Orthorhombic Nb4V2Cu3Au from first principles

This crystal was derived from Nb2VAu2 (I4/mmm) by replacing 75% of the Au by Cu in an ordered pattern.

We optimised the atoms and lattice with plane-wave r2SCAN in our DFT code, keeping the symmetry. For comparison we relaxed it with PBEsol (our DFT code) and the machine-learned potential PET-OMAD-S.

Computing times, on virtual CPUs of a shared AMD EPYC server
Method | k-points | One run
r2SCAN (our DFT code) | 7×7×7 | 2.3 min on 1 CPU
PBEsol (our DFT code) | 7×7×7 | 84 s on 1 CPU
MGGAC (VASP) | 7×7×7 | not given
r2SCAN+SOC (our DFT code) | 7×7×7 | 4.7 min on 6 CPUs
PET-OMAD-S | n/a | under 1 s on 1 CPU
One run is the wall time to compute the 10-atom cell from scratch, at fixed geometry with those k-points, plus any analysis of its bands, orbitals and charges, which differs between methods.

The density of states is a broadened average over interpolated bands, and can be 20% or more from the value at the Fermi level itself.

Property | Method and value
Formation energy (eV/atom) | r2SCAN gives −0.025, PBEsol gives −0.018, PET-OMAD-S gives −0.029
Volume per atom (Å³) | r2SCAN gives 15.18, PBEsol gives 14.86, PET-OMAD-S gives 14.85
Bulk modulus (GPa) | PBEsol gives 188, PET-OMAD-S gives 172
Density of states within 0.4 eV of E_F (states/eV per atom) | r2SCAN gives 0.65, PBEsol gives 0.69
Shear modulus (GPa) | PBEsol gives 57, PET-OMAD-S gives 46
Debye temperature from elasticity (K) | PBEsol gives 332, PET-OMAD-S gives 299

It has no band gap in r2SCAN, and the states at the Fermi level are mainly Nb d and V d.

At 0 K, r2SCAN finds no imaginary vibration at the zone centre.

The crystal is orthorhombic, Amm2 (No. 38), with a = 4.544 Å, b = 4.547 Å, c = 14.690 Å. Its sites are V 2a (0, 0, 0.0033), 2b (1/2, 0, 1/2); Nb 2a (0, 0, 0.4009), 2b (1/2, 0, 0.9015), 2b (1/2, 0, 0.1016), 2a (0, 0, 0.6012); Cu 2a (0, 0, 0.2034), 2b (1/2, 0, 0.7032), 2b (1/2, 0, 0.2927); Au 2a (0, 0, 0.7922).